Computed properties of Al4C2TeSe (R3m)

This crystal was derived from In2CTe (R3m; itself made from InAs by substitution) by making a 2 + 2 superlattice of Te and Se (0001) planes, then replacing In by Al.

The DFT code relaxed the cell in PBEsol, with the DFT code's soft PAW datasets, plane waves to 420 eV, Gaussian smearing of 0.1 eV. A copy was also relaxed with the machine-learned potential PET-OMAD-S and r2SCAN+D3(BJ).

Computing times, on virtual CPUs of a shared Intel Xeon (Granite Rapids) server
Method | k-points | One run
PBEsol | 5×5×5 | 97 s on 1 CPU
r2SCAN+D3(BJ) | 5×5×5 | 56 s on 1 CPU
PET-OMAD-S | n/a | under 1 s on 1 CPU
One run is the wall time to compute the 16-atom cell from scratch, at fixed geometry with those k-points, plus any analysis of its bands, orbitals and charges, which differs between methods.

The density of states is a broadened average over interpolated bands, and can be 20% or more from the value at the Fermi level itself. The formation energy's elemental references include diamond-cubic C.

The crystal is trigonal (R3m). Its primitive cell in POSCAR format:
Al4C2TeSe
1.0
1.7721 -3.0693 0
-3.5441 0 0
1.7721 -1.0231 -25.9895
C Al Se Te
4 8 2 2
Direct
0.0039 0.9961 0.9882
0.2507 0.7493 0.248
0.4969 0.5031 0.5092
0.7502 0.2498 0.7493
0.3411 0.6589 0.9766
0.5874 0.4126 0.2379
0.834 0.166 0.4981
0.0876 0.9124 0.7372
0.7256 0.2744 0.8231
0.9793 0.0207 0.0621
0.2259 0.7741 0.3223
0.4722 0.5278 0.5833
0.3757 0.6243 0.873
0.1223 0.8777 0.633
0.6252 0.3748 0.1243
0.8719 0.1281 0.3844

Property | PBEsol | PET-OMAD-S | r2SCAN+D3(BJ)
Formation energy (eV/atom) | −0.087 | −0.101 | −0.217
Volume per atom (Å³) | 17.67 | 17.79 | 17.73
Bulk modulus (GPa) | n/a | 72 | n/a
Density of states within 0.4 eV of E_F (states/eV per atom) | 0.10 | n/a | n/a

It has no band gap in PBEsol, and the states at the Fermi level are mainly Al p and Te p.

At 0 K, PET-OMAD-S finds no imaginary vibration in a supercell of 64 atoms.